ZrNbMoN3 (P-3m1)

The starting structure is that of ZrN (P6_3/mmc), with 1/3 of the Zr replaced by Nb and 1/3 of the Zr replaced by Mo in one ordered arrangement.

The geometry is from r2SCAN (our DFT code, 500 eV cutoff) under symmetry constraints. Values from PBEsol (our DFT code) follow a separate relaxation.

Computing times, on virtual CPUs of a shared AMD EPYC server
Method | k-points | One run
r2SCAN (our DFT code) | 12×12×2 | 36 s on 1 CPU
PBEsol (our DFT code) | 12×12×2 | 30 s on 1 CPU
MS-PBEl (VASP) | 12×12×2 | not given
r2SCAN+rVV10 (VASP) | 12×12×2 | not given
HSE06 (our DFT code) | 11×11×2 | 54 s on 4 CPUs
One run is the wall time to compute the 12-atom cell from scratch, at fixed geometry with those k-points, plus any analysis of its bands, orbitals and charges, which differs between methods.

The resistivity is only the part that phonons cause in a perfect, ordered crystal, by the Boltzmann equation with harmonic phonons and no thermal expansion. In tests, half of 74 compounds measured 1.1 to 2 times r2SCAN's value, or 1.2 to 2.1 times PBEsol's, in part from their defects. A quarter measured more, carbides often several times as much, and a few about a third less than was computed. With a mean free path under about 3 nm a real metal's resistivity begins to saturate. That is left out, and may be why PBEsol puts titanium's and vanadium's about 25% high. Vanadium's is 60% high in r2SCAN, which makes its coupling too strong. The mean over directions is the inverse of the mean conductivity, and is near a polycrystal's value.

The crystal is trigonal (P-3m1). Its primitive cell in fractional coordinates:
a, b, c = 3.001, 3.001, 16.699 Å; α, β, γ = 90°, 90°, 120°
N 0 0 0
N 0 0 0.1633
N 0 0 0.3437
N 0 0 0.5
N 0 0 0.6563
N 0 0 0.8367
Zr 0.6667 0.3333 0.2511
Zr 0.3333 0.6667 0.7489
Nb 0.3333 0.6667 0.0835
Nb 0.6667 0.3333 0.9165
Mo 0.3333 0.6667 0.4173
Mo 0.6667 0.3333 0.5827

Method | Formation energy (eV/atom) | Volume per atom (Å³) | Resistivity from phonons at 300 K (mean over directions), in μΩ cm | Bulk modulus (GPa)
r2SCAN | −1.113 | 10.85 | 71.1 | n/a
PBEsol | −1.150 | 10.62 | 57.4 | 317

It has no band gap in r2SCAN, and the states at the Fermi level are mainly Zr d and Mo d. It has none in HSE06 either.

At 0 K, r2SCAN finds no imaginary vibration in a supercell of 600 atoms, though the machine-learned potential SevenNet-l3i5 finds it unstable, with imaginary vibration at the zone centre (down to 200i cm⁻¹).